Relaxed structures: SnO

A uniaxial stress strained SnO along [001]. Positive strain is tensile. The atoms and the rest of the lattice relaxed, so that the only stress is the imposed one.

SnO (P4/nmm), +0.8% uniaxial strain along [001], relaxed in PBE+D3(BJ) (VASP):
{"group": "P4/nmm", "origin": 2, "cell": {"a": 3.836, "c": 4.786}, "sites": [["O", "2a", 0.25, 0.75, 0], ["Sn", "2c", 0.25, 0.25, 0.2432]]}

SnO (P4/nmm), +1.6% uniaxial strain along [001], relaxed in PBE+D3(BJ) (VASP):
{"group": "P4/nmm", "origin": 2, "cell": {"a": 3.834, "c": 4.824}, "sites": [["O", "2a", 0.25, 0.75, 0], ["Sn", "2c", 0.25, 0.25, 0.2418]]}

SnO (P4/nmm), +2.4% uniaxial strain along [001], relaxed in PBE+D3(BJ) (VASP):
{"group": "P4/nmm", "origin": 2, "cell": {"a": 3.832, "c": 4.862}, "sites": [["O", "2a", 0.25, 0.75, 0], ["Sn", "2c", 0.25, 0.25, 0.2403]]}

SnO (P4/nmm), +2.4% uniaxial strain along [001], other dimensions held, relaxed in PBE+D3(BJ) (VASP):
{"group": "P4/nmm", "origin": 2, "cell": {"a": 3.838, "c": 4.862}, "sites": [["O", "2a", 0.25, 0.75, 0], ["Sn", "2c", 0.25, 0.25, 0.2399]]}
